Relaxed structures: Ir

In pure Ir, a fraction x of the Ir atoms was replaced by Cu. Every composition used one cell of 4 atoms, and the atoms and the lattice relaxed.

CuIr3 (Pm-3m), relaxed in PBEsol (VASP):
{"group": "Pm-3m", "cell": {"a": 3.789}, "sites": [["Cu", "1a", 0, 0, 0], ["Ir", "3c", 0, 0.5, 0.5]]}

CuIr (P4/mmm), relaxed in revPBE (SIESTA):
{"group": "P4/mmm", "cell": {"a": 2.679, "c": 3.817}, "sites": [["Cu", "1a", 0, 0, 0], ["Ir", "1d", 0.5, 0.5, 0.5]]}

Cu3Ir (Pm-3m), relaxed in PBEsol (VASP):
{"group": "Pm-3m", "cell": {"a": 3.646}, "sites": [["Cu", "3d", 0, 0, 0.5], ["Ir", "1b", 0.5, 0.5, 0.5]]}
